Relaxed structures: Mg6Pt2Ag

Films of Mg6Pt2Ag with (10-10) faces were cut to different thicknesses. Each has the bulk's composition, and bare surfaces. Indices refer to the conventional cell of the ordered crystal (P-3m1). The in-plane lattice was held at the bulk's, and all atoms relaxed.

The (10-10) surface of Mg6Pt2Ag (P-3m1), 4.0 Å film, relaxed in r2SCAN:
9
Lattice="4.6067 0 0 0 8.6176 0 0 0 15.6526" pbc="T T F"
Mg 0 0.339 6.337
Mg 2.303 6.183 6.447
Mg 0 3.963 6.467
Pt 0 6.526 7.379
Ag 2.303 0 7.826
Pt 0 2.092 8.273
Mg 2.303 2.434 9.205
Mg 0 4.654 9.186
Mg 0 8.279 9.316

The (10-10) surface of Mg6Pt2Ag (P-3m1), 4.0 Å film, relaxed in PBEsol:
9
Lattice="4.5945 0 0 0 8.5907 0 0 0 15.6526" pbc="T T F"
Mg 0 0.332 6.316
Mg 0 3.953 6.463
Mg 2.297 6.135 6.481
Pt 0 6.523 7.4
Ag 2.297 0 7.826
Pt 0 2.068 8.253
Mg 2.297 2.456 9.171
Mg 0 4.637 9.19
Mg 0 8.259 9.337

The (10-10) surface of Mg6Pt2Ag (P-3m1), 8.0 Å film, relaxed in r2SCAN:
18
Lattice="4.6067 0 0 0 8.6176 0 0 0 19.6315" pbc="T T F"
Mg 0 4.085 6.302
Mg 0 0.831 6.727
Pt 0 6.675 7.014
Mg 2.303 5.7 7.526
Ag 2.303 8.361 7.674
Mg 2.303 2.561 7.752
Mg 0 4.928 9.166
Pt 0 2.191 9.265
Mg 0 7.813 9.352
Mg 2.303 0.804 10.279
Pt 2.303 6.426 10.366
Mg 2.303 3.69 10.466
Mg 0 6.056 11.879
Ag 0 0.256 11.957
Mg 0 2.918 12.106
Pt 2.303 1.942 12.617
Mg 2.303 7.786 12.904
Mg 2.303 4.533 13.329

The (10-10) surface of Mg6Pt2Ag (P-3m1), 8.0 Å film, relaxed in PBEsol:
18
Lattice="4.5945 0 0 0 8.5907 0 0 0 19.6315" pbc="T T F"
Mg 0 4.067 6.284
Mg 0 0.818 6.734
Pt 0 6.658 7.02
Mg 2.297 5.653 7.497
Ag 2.297 8.303 7.693
Mg 2.297 2.533 7.766
Mg 0 4.916 9.161
Pt 0 2.179 9.298
Mg 0 7.802 9.354
Mg 2.297 0.789 10.277
Pt 2.297 6.411 10.333
Mg 2.297 3.675 10.471
Ag 0 0.288 11.939
Mg 0 6.058 11.866
Mg 0 2.938 12.135
Pt 2.297 1.933 12.612
Mg 2.297 7.773 12.898
Mg 2.297 4.524 13.347

The (10-10) surface of Mg6Pt2Ag (P-3m1), 11.9 Å film, relaxed in r2SCAN:
27
Lattice="4.6067 0 0 0 8.6176 0 0 0 23.6104" pbc="T T F"
Mg 0 4.102 6.177
Mg 0 0.838 6.667
Pt 0 6.673 6.936
Mg 2.303 5.741 7.5
Ag 2.303 8.406 7.702
Mg 2.303 2.562 7.772
Mg 0 4.853 9.048
Pt 0 2.111 9.308
Mg 0 7.801 9.254
Mg 2.303 3.741 10.449
Pt 2.303 6.448 10.397
Mg 2.303 0.818 10.451
Mg 0 5.958 11.725
Ag 0 0 11.805
Mg 0 2.66 11.886
Pt 2.303 2.17 13.213
Mg 2.303 4.877 13.162
Mg 2.303 7.8 13.159
Pt 0 6.506 14.303
Mg 0 0.817 14.357
Mg 0 3.765 14.563
Mg 2.303 6.055 15.839
Ag 2.303 0.211 15.909
Mg 2.303 2.877 16.111
Pt 0 1.945 16.674
Mg 0 7.779 16.943
Mg 0 4.516 17.433

The (10-10) surface of Mg6Pt2Ag (P-3m1), 11.9 Å film, relaxed in PBEsol:
27
Lattice="4.5945 0 0 0 8.5907 0 0 0 23.6104" pbc="T T F"
Mg 0 4.109 6.148
Mg 0 0.839 6.671
Pt 0 6.674 6.94
Mg 2.297 5.714 7.474
Ag 2.297 8.367 7.722
Mg 2.297 2.547 7.78
Mg 0 4.843 9.037
Pt 0 2.102 9.331
Mg 0 7.788 9.26
Mg 2.297 3.723 10.449
Pt 2.297 6.428 10.373
Mg 2.297 0.809 10.459
Mg 0 5.939 11.706
Ag 0 0 11.805
Mg 0 2.652 11.904
Pt 2.297 2.163 13.238
Mg 2.297 4.867 13.162
Mg 2.297 7.782 13.152
Pt 0 6.489 14.28
Mg 0 0.803 14.35
Mg 0 3.748 14.574
Mg 2.297 6.043 15.83
Ag 2.297 0.224 15.889
Mg 2.297 2.877 16.136
Pt 0 1.917 16.671
Mg 0 7.752 16.94
Mg 0 4.482 17.462

The (10-10) surface of Mg6Pt2Ag (P-3m1), 15.9 Å film, relaxed in r2SCAN:
36
Lattice="4.6067 0 0 0 8.6176 0 0 0 27.5893" pbc="T T F"
Mg 2.303 5.213 6.044
Mg 0 8.52 6.531
Mg 0 3.248 6.822
Pt 0 5.91 6.932
Mg 2.303 1.471 7.782
Ag 2.303 7.266 7.872
Pt 0 1.983 9.228
Mg 0 4.865 9.272
Mg 0 7.713 9.352
Mg 2.303 3.399 10.079
Mg 2.303 0.555 10.545
Pt 2.303 6.151 10.546
Mg 0 2.698 11.853
Mg 0 5.996 11.944
Ag 0 0.069 11.995
Mg 2.303 4.521 12.875
Pt 2.303 1.836 13.053
Mg 2.303 7.574 13.084
Mg 0 1.044 14.505
Pt 0 6.782 14.536
Mg 0 4.097 14.715
Mg 2.303 2.622 15.645
Ag 2.303 8.549 15.594
Mg 2.303 5.919 15.736
Pt 0 2.467 17.044
Mg 0 8.062 17.045
Mg 0 5.219 17.51
Mg 2.303 0.904 18.237
Mg 2.303 3.752 18.317
Pt 2.303 6.635 18.362
Ag 0 1.352 19.717
Mg 0 7.147 19.807
Pt 2.303 2.707 20.658
Mg 2.303 5.369 20.767
Mg 2.303 0.097 21.058
Mg 0 3.405 21.545

The (10-10) surface of Mg6Pt2Ag (P-3m1), 15.9 Å film, relaxed in PBEsol:
36
Lattice="4.5945 0 0 0 8.5907 0 0 0 27.5893" pbc="T T F"
Mg 2.297 5.026 6.121
Mg 0 8.366 6.52
Mg 0 3.112 6.891
Pt 0 5.781 6.982
Mg 2.297 1.331 7.785
Ag 2.297 7.114 7.9
Pt 0 1.851 9.29
Mg 0 4.764 9.329
Mg 0 7.595 9.365
Mg 2.297 3.279 10.048
Mg 2.297 0.446 10.543
Pt 2.297 6.051 10.558
Mg 0 2.675 11.874
Ag 0 0.051 12.007
Mg 0 5.953 11.982
Mg 2.297 4.428 12.844
Pt 2.297 1.753 13.035
Mg 2.297 7.507 13.087
Mg 0 1.084 14.503
Pt 0 6.838 14.554
Mg 0 4.162 14.745
Mg 2.297 2.637 15.607
Ag 2.297 8.539 15.583
Mg 2.297 5.916 15.716
Pt 0 2.539 17.031
Mg 0 8.144 17.046
Mg 0 5.312 17.541
Mg 2.297 0.995 18.225
Mg 2.297 3.827 18.26
Pt 2.297 6.74 18.299
Ag 0 1.477 19.689
Mg 0 7.26 19.804
Pt 2.297 2.809 20.607
Mg 2.297 5.479 20.698
Mg 2.297 0.224 21.069
Mg 0 3.565 21.468
